Relaxed structures: CsRb3P2Cl10

In CsRb3P2Cl10, every Cl atom was replaced by F, Br or I. Each began in the structure of CsRb3P2Cl10, and the atoms and the lattice relaxed within its symmetry.

CsRb3P2Cl10 (Pmm2), relaxed in r2SCAN (our DFT code):
{"group": "Pmm2", "cell": {"a": 7.454, "b": 7.499, "c": 8.983}, "sites": [["Cl", "1a", 0, 0, 0.9822], ["Cl", "1d", 0.5, 0.5, 0.4926], ["Cl", "4i", 0.232, 0.2269, 0.7431], ["Cl", "4i", 0.2716, 0.2683, 0.2558], ["Cs", "1b", 0, 0.5, 0.9988], ["P", "1a", 0, 0, 0.75], ["P", "1d", 0.5, 0.5, 0.2619], ["Rb", "1b", 0, 0.5, 0.4998], ["Rb", "1c", 0.5, 0, 0.0002], ["Rb", "1c", 0.5, 0, 0.4987]]}

CsRb3P2Cl10 (Pmm2), relaxed in PBEsol (our DFT code):
{"group": "Pmm2", "cell": {"a": 7.375, "b": 7.41, "c": 8.906}, "sites": [["Cl", "1a", 0, 0, 0.9853], ["Cl", "1d", 0.5, 0.5, 0.4946], ["Cl", "4i", 0.2318, 0.2274, 0.7436], ["Cl", "4i", 0.2714, 0.2684, 0.2549], ["Cs", "1b", 0, 0.5, 0.9983], ["P", "1a", 0, 0, 0.7501], ["P", "1d", 0.5, 0.5, 0.2607], ["Rb", "1b", 0, 0.5, 0.499], ["Rb", "1c", 0.5, 0, 0.4983], ["Rb", "1c", 0.5, 0, 0.9994]]}

CsRb3P2Cl10 (Pmm2), relaxed in r2SCAN+D4 (our DFT code):
{"group": "Pmm2", "cell": {"a": 7.392, "b": 7.441, "c": 8.92}, "sites": [["Cl", "1a", 0, 0, 0.9831], ["Cl", "1d", 0.5, 0.5, 0.4934], ["Cl", "4i", 0.2338, 0.2284, 0.743], ["Cl", "4i", 0.27, 0.2666, 0.2558], ["Cs", "1b", 0, 0.5, 0.9987], ["P", "1a", 0, 0, 0.7494], ["P", "1d", 0.5, 0.5, 0.2613], ["Rb", "1b", 0, 0.5, 0.4998], ["Rb", "1c", 0.5, 0, 0.0001], ["Rb", "1c", 0.5, 0, 0.4986]]}

CsRb3P2Cl10 (Pmm2), relaxed in HSE06 (our DFT code):
{"group": "Pmm2", "cell": {"a": 7.56, "b": 7.598, "c": 9.071}, "sites": [["Cl", "1a", 0, 0, 0.9784], ["Cl", "1d", 0.5, 0.5, 0.489], ["Cl", "4i", 0.2266, 0.2224, 0.7442], ["Cl", "4i", 0.2764, 0.2738, 0.2562], ["Cs", "1b", 0, 0.5, 0.9995], ["P", "1a", 0, 0, 0.7495], ["P", "1d", 0.5, 0.5, 0.2613], ["Rb", "1b", 0, 0.5, 0.5002], ["Rb", "1c", 0.5, 0, 0.0007], ["Rb", "1c", 0.5, 0, 0.4995]]}

CsRb3P2Cl10 (Pmm2), relaxed in LDA (CP2K):
{"group": "Pmm2", "cell": {"a": 7.117, "b": 7.173, "c": 8.727}, "sites": [["Cl", "1a", 0, 0, 0.9898], ["Cl", "1d", 0.5, 0.5, 0.4991], ["Cl", "4i", 0.2391, 0.2331, 0.7422], ["Cl", "4i", 0.265, 0.2614, 0.2547], ["Cs", "1b", 0, 0.5, 0.9976], ["P", "1a", 0, 0, 0.7496], ["P", "1d", 0.5, 0.5, 0.261], ["Rb", "1b", 0, 0.5, 0.4988], ["Rb", "1c", 0.5, 0, 0.4971], ["Rb", "1c", 0.5, 0, 0.999]]}

CsRb3P2F10 (Pmm2), relaxed in PBEsol (our DFT code):
{"group": "Pmm2", "cell": {"a": 6.196, "b": 6.262, "c": 8.027}, "sites": [["Cs", "1b", 0, 0.5, 0.0071], ["F", "1a", 0, 0, 0.9356], ["F", "1d", 0.5, 0.5, 0.4512], ["F", "4i", 0.2108, 0.2054, 0.7532], ["F", "4i", 0.2924, 0.2911, 0.2694], ["P", "1a", 0, 0, 0.7283], ["P", "1d", 0.5, 0.5, 0.2451], ["Rb", "1b", 0, 0.5, 0.5086], ["Rb", "1c", 0.5, 0, 0.0068], ["Rb", "1c", 0.5, 0, 0.5063]]}

CsRb3P2F10 (Pmm2), relaxed in r2SCAN+D4 (our DFT code):
{"group": "Pmm2", "cell": {"a": 6.143, "b": 6.214, "c": 8.039}, "sites": [["Cs", "1b", 0, 0.5, 0.0076], ["F", "1a", 0, 0, 0.932], ["F", "1d", 0.5, 0.5, 0.4501], ["F", "4i", 0.2115, 0.2055, 0.7524], ["F", "4i", 0.2921, 0.2906, 0.271], ["P", "1a", 0, 0, 0.7262], ["P", "1d", 0.5, 0.5, 0.2456], ["Rb", "1b", 0, 0.5, 0.5097], ["Rb", "1c", 0.5, 0, 0.0081], ["Rb", "1c", 0.5, 0, 0.507]]}

CsRb3P2F10 (Pmm2), relaxed in HSE06 (our DFT code):
{"group": "Pmm2", "cell": {"a": 6.281, "b": 6.344, "c": 8.169}, "sites": [["Cs", "1b", 0, 0.5, 0.0079], ["F", "1a", 0, 0, 0.9302], ["F", "1d", 0.5, 0.5, 0.4464], ["F", "4i", 0.2056, 0.2008, 0.7538], ["F", "4i", 0.2973, 0.2963, 0.2706], ["P", "1a", 0, 0, 0.7287], ["P", "1d", 0.5, 0.5, 0.2461], ["Rb", "1b", 0, 0.5, 0.5092], ["Rb", "1c", 0.5, 0, 0.0068], ["Rb", "1c", 0.5, 0, 0.5068]]}

CsRb3P2F10 (Pmm2), relaxed in LDA (CP2K):
{"group": "Pmm2", "cell": {"a": 6.02, "b": 6.097, "c": 7.829}, "sites": [["Cs", "1b", 0, 0.5, 0.0063], ["F", "1a", 0, 0, 0.9386], ["F", "1d", 0.5, 0.5, 0.4566], ["F", "4i", 0.2156, 0.209, 0.7513], ["F", "4i", 0.2884, 0.287, 0.2701], ["P", "1a", 0, 0, 0.7253], ["P", "1d", 0.5, 0.5, 0.2451], ["Rb", "1b", 0, 0.5, 0.5088], ["Rb", "1c", 0.5, 0, 0.0074], ["Rb", "1c", 0.5, 0, 0.5058]]}

CsRb3P2Br10 (Pmm2), relaxed in PBEsol (our DFT code):
{"group": "Pmm2", "cell": {"a": 7.733, "b": 7.758, "c": 9.377}, "sites": [["Br", "1a", 0, 0, 0.9993], ["Br", "1d", 0.5, 0.5, 0.5058], ["Br", "4i", 0.2356, 0.2319, 0.7412], ["Br", "4i", 0.267, 0.2642, 0.2507], ["Cs", "1b", 0, 0.5, 0.9955], ["P", "1a", 0, 0, 0.7578], ["P", "1d", 0.5, 0.5, 0.2655], ["Rb", "1b", 0, 0.5, 0.496], ["Rb", "1c", 0.5, 0, 0.4955], ["Rb", "1c", 0.5, 0, 0.9964]]}

CsRb3P2Br10 (Pmm2), relaxed in r2SCAN+D4 (our DFT code):
{"group": "Pmm2", "cell": {"a": 7.79, "b": 7.825, "c": 9.411}, "sites": [["Br", "1a", 0, 0, 0.9965], ["Br", "1d", 0.5, 0.5, 0.5037], ["Br", "4i", 0.2366, 0.2321, 0.741], ["Br", "4i", 0.2665, 0.2633, 0.2518], ["Cs", "1b", 0, 0.5, 0.996], ["P", "1a", 0, 0, 0.7568], ["P", "1d", 0.5, 0.5, 0.2655], ["Rb", "1b", 0, 0.5, 0.4967], ["Rb", "1c", 0.5, 0, 0.4959], ["Rb", "1c", 0.5, 0, 0.997]]}

CsRb3P2Br10 (Pmm2), relaxed in LDA (CP2K):
{"group": "Pmm2", "cell": {"a": 7.535, "b": 7.567, "c": 9.212}, "sites": [["Br", "1a", 0, 0, 0.0038], ["Br", "1d", 0.5, 0.5, 0.5095], ["Br", "4i", 0.2417, 0.2369, 0.7404], ["Br", "4i", 0.2617, 0.258, 0.2505], ["Cs", "1b", 0, 0.5, 0.9953], ["P", "1a", 0, 0, 0.7568], ["P", "1d", 0.5, 0.5, 0.2643], ["Rb", "1b", 0, 0.5, 0.4958], ["Rb", "1c", 0.5, 0, 0.4947], ["Rb", "1c", 0.5, 0, 0.9957]]}

CsRb3P2I10 (Pmm2), relaxed in PBEsol (our DFT code):
{"group": "Pmm2", "cell": {"a": 8.311, "b": 8.315, "c": 10.046}, "sites": [["Cs", "1b", 0, 0.5, 0.9928], ["I", "1a", 0, 0, 0.0128], ["I", "1d", 0.5, 0.5, 0.5171], ["I", "4i", 0.2364, 0.234, 0.7385], ["I", "4i", 0.2654, 0.2628, 0.2466], ["P", "1a", 0, 0, 0.7658], ["P", "1d", 0.5, 0.5, 0.271], ["Rb", "1b", 0, 0.5, 0.4932], ["Rb", "1c", 0.5, 0, 0.4931], ["Rb", "1c", 0.5, 0, 0.9936]]}

CsRb3P2I10 (Pmm2), relaxed in HSE06 (our DFT code):
{"group": "Pmm2", "cell": {"a": 8.554, "b": 8.571, "c": 10.274}, "sites": [["Cs", "1b", 0, 0.5, 0.9942], ["I", "1a", 0, 0, 0.004], ["I", "1d", 0.5, 0.5, 0.5098], ["I", "4i", 0.2312, 0.2284, 0.7399], ["I", "4i", 0.2707, 0.2686, 0.2484], ["P", "1a", 0, 0, 0.7638], ["P", "1d", 0.5, 0.5, 0.2704], ["Rb", "1b", 0, 0.5, 0.4947], ["Rb", "1c", 0.5, 0, 0.4945], ["Rb", "1c", 0.5, 0, 0.9952]]}

CsRb3P2I10 (Pmm2), relaxed in LDA (CP2K):
{"group": "Pmm2", "cell": {"a": 8.198, "b": 8.206, "c": 9.847}, "sites": [["Cs", "1b", 0, 0.5, 0.9923], ["I", "1a", 0, 0, 0.018], ["I", "1d", 0.5, 0.5, 0.5223], ["I", "4i", 0.2396, 0.2364, 0.7372], ["I", "4i", 0.2627, 0.2594, 0.2465], ["P", "1a", 0, 0, 0.7651], ["P", "1d", 0.5, 0.5, 0.2706], ["Rb", "1b", 0, 0.5, 0.4923], ["Rb", "1c", 0.5, 0, 0.4921], ["Rb", "1c", 0.5, 0, 0.9924]]}

CsRb3P2Br10 (Pmm2), held on the lattice of CsRb3P2Cl10, relaxed in r2SCAN (our DFT code):
{"group": "Pmm2", "cell": {"a": 7.455, "b": 7.499, "c": 8.983}, "sites": [["Br", "1a", 0, 0, 0.0002], ["Br", "1d", 0.5, 0.5, 0.5055], ["Br", "4i", 0.2451, 0.2394, 0.7419], ["Br", "4i", 0.2588, 0.2545, 0.2525], ["Cs", "1b", 0, 0.5, 0.9964], ["P", "1a", 0, 0, 0.7509], ["P", "1d", 0.5, 0.5, 0.258], ["Rb", "1b", 0, 0.5, 0.4973], ["Rb", "1c", 0.5, 0, 0.4963], ["Rb", "1c", 0.5, 0, 0.9975]]}

CsRb3P2Br10 (Pmm2), held on the lattice of CsRb3P2Cl10, relaxed in PBEsol (our DFT code):
{"group": "Pmm2", "cell": {"a": 7.375, "b": 7.41, "c": 8.906}, "sites": [["Br", "1a", 0, 0, 0.0039], ["Br", "1d", 0.5, 0.5, 0.5086], ["Br", "4i", 0.2453, 0.2401, 0.7417], ["Br", "4i", 0.2583, 0.2543, 0.2515], ["Cs", "1b", 0, 0.5, 0.9957], ["P", "1a", 0, 0, 0.7516], ["P", "1d", 0.5, 0.5, 0.2579], ["Rb", "1b", 0, 0.5, 0.4965], ["Rb", "1c", 0.5, 0, 0.4956], ["Rb", "1c", 0.5, 0, 0.9966]]}

CsRb3P2Br10 (Pmm2), held on the lattice of CsRb3P2Cl10, relaxed in r2SCAN+D4 (our DFT code):
{"group": "Pmm2", "cell": {"a": 7.392, "b": 7.441, "c": 8.921}, "sites": [["Br", "1a", 0, 0, 0.0001], ["Br", "1d", 0.5, 0.5, 0.5052], ["Br", "4i", 0.2466, 0.2407, 0.7422], ["Br", "4i", 0.2573, 0.2529, 0.2529], ["Cs", "1b", 0, 0.5, 0.9966], ["P", "1a", 0, 0, 0.7493], ["P", "1d", 0.5, 0.5, 0.2563], ["Rb", "1b", 0, 0.5, 0.4976], ["Rb", "1c", 0.5, 0, 0.4965], ["Rb", "1c", 0.5, 0, 0.9978]]}

CsRb3P2Br10 (Pmm2), held on the lattice of CsRb3P2Cl10, relaxed in HSE06 (our DFT code):
{"group": "Pmm2", "cell": {"a": 7.563, "b": 7.601, "c": 9.079}, "sites": [["Br", "1a", 0, 0, 0.9981], ["Br", "1d", 0.5, 0.5, 0.5043], ["Br", "4i", 0.2402, 0.2351, 0.7423], ["Br", "4i", 0.2634, 0.2598, 0.2523], ["Cs", "1b", 0, 0.5, 0.9963], ["P", "1a", 0, 0, 0.752], ["P", "1d", 0.5, 0.5, 0.2596], ["Rb", "1b", 0, 0.5, 0.4972], ["Rb", "1c", 0.5, 0, 0.4963], ["Rb", "1c", 0.5, 0, 0.9975]]}

CsRb3P2Br10 (Pmm2), held on the lattice of CsRb3P2Cl10, relaxed in LDA (CP2K):
{"group": "Pmm2", "cell": {"a": 7.118, "b": 7.174, "c": 8.727}, "sites": [["Br", "1a", 0, 0, 0.0034], ["Br", "1d", 0.5, 0.5, 0.507], ["Br", "4i", 0.2521, 0.2471, 0.2534], ["Br", "4i", 0.2523, 0.2458, 0.7425], ["Cs", "1b", 0, 0.5, 0.9967], ["P", "1a", 0, 0, 0.7456], ["P", "1d", 0.5, 0.5, 0.2515], ["Rb", "1b", 0, 0.5, 0.4976], ["Rb", "1c", 0.5, 0, 0.4965], ["Rb", "1c", 0.5, 0, 0.9976]]}
